Sc2Hf2Pd9Pt3 (Fmm2)

Sc2Hf2Pd9Pt3 was built from ScHfPt6 (P4/mmm) by replacing 75% of the Pt by Pd in an ordered pattern, then rearranging the Pt and Pd atoms into a pattern of space group Fmm2.

Structure relaxed by r2SCAN in the program VASP. Relaxed separately: PBEsol (Quantum ESPRESSO) and the machine-learned potential PET-OMat-S.

Computing times, on virtual CPUs of a shared Intel Xeon server
Method | k-points | One run
r2SCAN (VASP) | 6×6×6 | not given
PBEsol (Quantum ESPRESSO) | 6×6×6 | 8 min on 16 CPUs
r2SCAN-L (VASP) | 6×6×6 | not given
PET-OMat-S | n/a | under 1 s on 1 CPU
One run is the wall time to compute the 16-atom cell from scratch, at fixed geometry with those k-points, plus any analysis of its bands, orbitals and charges, which differs between methods.

The density of states is a broadened average over interpolated bands, and can be 20% or more from the value at the Fermi level itself. The k-mesh alone can make changes of about 3% in the density of states, so its trend here is hardly resolved.

The crystal is orthorhombic, Fmm2 (No. 42), with a = 7.951 Å, b = 7.973 Å, c = 15.937 Å. Its sites are Sc 8b (1/4, 1/4, 0.0001); Hf 8b (1/4, 1/4, 0.2496); Pt 4a (0, 0, 0.9998), 8c (0, 0.249, 0.1267); Pd 4a (0, 0, 0.4998), 4a (0, 0, 0.2513), 4a (0, 0, 0.7494), 8c (0, 0.250, 0.3736), 8d (1/4, 0, 0.1265), 8d (0.251, 0, 0.3734).

Method | Formation energy (eV/atom) | Volume per atom (Å³) | Bulk modulus (GPa) | Density of states within 0.4 eV of E_F (states/eV per atom)
r2SCAN | −0.983 | 15.79 | n/a | 0.46
PBEsol | −0.967 | 15.41 | n/a | 0.48
PET-OMat-S | −0.944 | 16.10 | 171 | n/a

It has no band gap in r2SCAN, and the states at the Fermi level are mainly Pd d and Pt d.

At 0 K, PET-OMat-S finds no imaginary vibration in a supercell of 64 atoms. In r2SCAN another ordering, of space group I4/mmm, lies 4 meV/atom lower.